Monoclinic PbSnSSe from first principles

The starting structure is that of PbS (Fm-3m), with 1/2 of the Pb replaced by Sn and 1/2 of the S replaced by Se in one ordered arrangement.

How was it computed?
Structure relaxed by r2SCAN in our DFT code. Also run on that structure: the hybrid HSE06 (our DFT code). Relaxed separately: PBEsol (our DFT code).

Computing times, on virtual CPUs of a shared AMD EPYC server
Method | k-points | One run
r2SCAN (our DFT code) | 6×6×4 | 46 s on 1 CPU
r2SCAN (VASP) | 6×6×4 | not given
PBEsol (our DFT code) | 6×6×4 | 35 s on 1 CPU
TASK (GPAW) | 6×6×4 | not given
HSE06 (our DFT code) | 4×4×2 | 97 s on 1 CPU
N12-SX (VASP) | 4×4×2 | not given
One run is the wall time to compute the 8-atom cell from scratch, at fixed geometry with those k-points, plus any analysis of its bands, orbitals and charges, which differs between methods.

Spin-orbit coupling is left out of the properties listed below, though the crystal holds Pb. The formation energy's elemental references include the S8 molecule.

What does the calculation predict?
Band gap (eV): r2SCAN gives 0.10, HSE06 gives 0.24, PBEsol gives 0.00
Formation energy (eV/atom): r2SCAN gives −0.538, PBEsol gives −0.497
Volume per atom (Å³): r2SCAN gives 26.97, PBEsol gives 25.93
Bulk modulus (GPa): PBEsol gives 57
Shear modulus (GPa): PBEsol gives 32
Debye temperature from elasticity (K): PBEsol gives 239

The r2SCAN gap is so narrow that the bands may be crossed or inverted. TASK in the program GPAW disagrees on the band gap, giving 0.67 eV. VdW-DF2 in the program VASP disagrees on the volume per atom, giving 30.27 Å³.

What is known of its stability?
The polar vibrations of monochalcogenides of Ge, Sn or Pb are sensitive to the pseudopotential, the basis and, with a narrow gap or none, the k-mesh. Under one functional, two programs can differ on them by tens of cm⁻¹, and even on whether the cell is stable, so a difference between methods needn't come from the functional. At 0 K, r2SCAN finds it unstable, with imaginary vibration at the zone centre (down to 58i cm⁻¹), though PBEsol finds no imaginary vibration at the zone centre.

Where are the atoms?
The crystal is monoclinic (C2/m). Its primitive cell in extended XYZ format, in Å:
8
Lattice="7.043 -2.1202 0.0087 7.043 2.1202 0.0087 -1.2716 0 7.223" pbc="T T T"
S 4.601 0 4.543
S 8.213 0 2.697
Se 12.165 0 0.921
Se 0.65 0 6.32
Sn -0.636 0 3.611
Sn 7.043 0 0.009
Pb 9.687 0 5.353
Pb 3.127 0 1.887